Computed properties of KNa2VSe4 (I-42m)

The starting structure is a calculated one from the Alexandria database (agm004774271).

How was it computed?
Structure relaxed by HSE06 in the program VASP. Also run on that structure: LAK (VASP). Relaxed separately: r2SCAN (VASP) and the machine-learned potential PET-OMAD-S.

Computing times, on virtual CPUs of a shared Intel Xeon server
Method | k-points | One run
HSE06 (VASP) | 3×3×3 | 3.6 min on 12 CPUs
r2SCAN (VASP) | 5×5×5 | 4.7 min on 1 CPU
LAK (VASP) | 5×5×5 | 5.7 min on 1 CPU
PET-OMAD-S | n/a | under 1 s on 1 CPU
One run is the wall time to compute the 8-atom cell from scratch, at fixed geometry with those k-points, plus any analysis of its bands, orbitals and charges, which differs between methods. Semilocal runs correct the energies, forces and stresses of HSE06 (VASP) for a coarse k-mesh, and a single run's time leaves them out.

The HSE06 k-mesh is coarse, which can put its gap about 0.05 eV off.

Where are the atoms?
data_KNa2VSe4
_symmetry_space_group_name_H-M 'I-42m'
_symmetry_Int_Tables_number 121
_cell_length_a 7.47
_cell_length_b 7.47
_cell_length_c 8.56
_cell_angle_alpha 90
_cell_angle_beta 90
_cell_angle_gamma 90
loop_
_atom_site_label
_atom_site_fract_x
_atom_site_fract_y
_atom_site_fract_z
Na1 0 0.5 0.25
K1 0 0 0
V1 0 0 0.5
Se1 0.1776 0.1776 0.3511

What does the calculation predict?
Band gap (eV): HSE06 gives 1.92, r2SCAN gives 1.19, LAK gives 1.36
Formation energy (eV/atom): HSE06 gives −1.056, r2SCAN gives −1.130, PET-OMAD-S gives −0.894
Volume per atom (Å³): HSE06 gives 29.85, r2SCAN gives 29.32, PET-OMAD-S gives 28.65
Harmonic-mean electron mass (m_e): r2SCAN gives 1.111
Harmonic-mean hole mass (m_e): r2SCAN gives 1.04
Highest TO phonon at Γ (cm⁻¹): PET-OMAD-S gives 369

In HSE06 the gap is direct.

What is known of its stability?
At 0 K, PBEsol in the program VASP finds it unstable against strain.